ScInGeS (P3m1)

ScInGeS was built from ScInCS (P3m1; itself made from InN by substitution) by replacing C by Ge.

How was it computed?
PBE+D3(BJ): plane-wave DFT (our DFT code), gave the structure
r2SCAN+rVV10: meta-GGA DFT (our DFT code), relaxed for itself
LDA: plane-wave DFT (Quantum ESPRESSO), relaxed for itself

Computing times, on virtual CPUs of a shared Intel Xeon (Granite Rapids) server
Method | k-points | One run
PBE+D3(BJ) (our DFT code) | 10×10×5 | 47 s on 1 CPU
LDA (Quantum ESPRESSO) | 10×10×5 | not given
r2SCAN+rVV10 (our DFT code) | 10×10×5 | 56 s on 1 CPU
HSE03 (VASP) | 6×6×3 | not given
One run is the wall time to compute the 4-atom cell from scratch, at fixed geometry with those k-points, plus any analysis of its bands, orbitals and charges, which differs between methods.

An atom moved by 0.9 Å as the cell relaxed, so its bonds may not be those that it was built with. The cell's proportions changed by 26% as it relaxed. The density of states is a broadened average over interpolated bands, and can be 20% or more from the value at the Fermi level itself. The formation energy's elemental references include the S8 molecule. The Fermi velocity is from interpolated bands, which at times puts it 10 to 20% too low.

Where are the atoms?
{"space_group": "P3m1 (No. 156)", "abc_angstrom": [4.391, 4.391, 5.854], "angles": [90, 90, 120], "sites": [["Ge", "1c", 0.6667, 0.3333, 0.8942], ["S", "1a", 0, 0, 0.4588], ["Sc", "1c", 0.6667, 0.3333, 0.3987], ["In", "1a", 0, 0, 0.0084]]}

What does the calculation predict?
Property | PBE+D3(BJ) | r2SCAN+rVV10 | LDA
Formation energy (eV/atom) | −0.710 | −0.850 | −0.746
Volume per atom (Å³) | 24.44 | 24.77 | 23.28
Bulk modulus (GPa) | 52 | n/a | n/a
Density of states at E_F (states/eV per atom) | 0.21 | 0.18 | 0.23
Shear modulus (GPa) | 21 | n/a | n/a
Highest phonon at Γ (cm⁻¹) | 283 | 289 | n/a
Mean Fermi velocity (10⁵ m/s) | 2.8 | 2.7 | 2.9

It has no band gap in PBE+D3(BJ), and the states at the Fermi level are mainly Sc d.

What is known of its stability?
At 0 K, PBE+D3(BJ) finds no imaginary vibration at the zone centre.